ScZn3Ag4 (Im-3m)

ScZn3Ag4 was modelled from ScAg (Pm-3m) by replacing 75% of the Sc by Mg in an ordered pattern, then replacing Mg by Zn.

How was it computed?
PBE: plane-wave DFT (Quantum ESPRESSO), gave the structure
PET-OMat-S: machine-learned potential, relaxed for itself

Computing times, on virtual CPUs of a shared server
Method | k-points | One run
PBE (Quantum ESPRESSO) | 8×8×8 | 94 s on 8 CPUs
PET-OMat-S | n/a | under 1 s on 1 CPU
One run is the wall time to compute the 8-atom cell from scratch, at fixed geometry with those k-points, plus any analysis of its bands, orbitals and charges, which differs between methods.

A machine-learned potential finds that this structure, once disturbed, distorts and gains at least 53 meV per atom. The density of states is a broadened average over interpolated bands, and can be 20% or more from the value at the Fermi level itself.

Where are the atoms?
The crystal is cubic (Im-3m). Its primitive cell in POSCAR format:
ScZn3Ag4
1.0
3.2599 3.2599 3.2599
-3.2599 3.2599 -3.2599
-3.2599 -3.2599 3.2599
Zn Sc Ag
3 1 4
Direct
0.5 0 0
0.5 0.5 0.5
0 0 0.5
0 0.5 0
0 0 0
0 0.5 0.5
0.5 0 0.5
0.5 0.5 0

What does the calculation predict?
Formation energy (eV/atom): PBE gives −0.036, PET-OMat-S gives −0.037
Volume per atom (Å³): PBE gives 17.32, PET-OMat-S gives 17.41
Bulk modulus (GPa): PET-OMat-S gives 77
Density of states at E_F (states/eV per atom): PBE gives 0.51

It has no band gap in PBE.

What is known of its stability?
At 0 K, PET-OMat-S finds it unstable, with imaginary vibration at the zone centre (down to 27i cm⁻¹).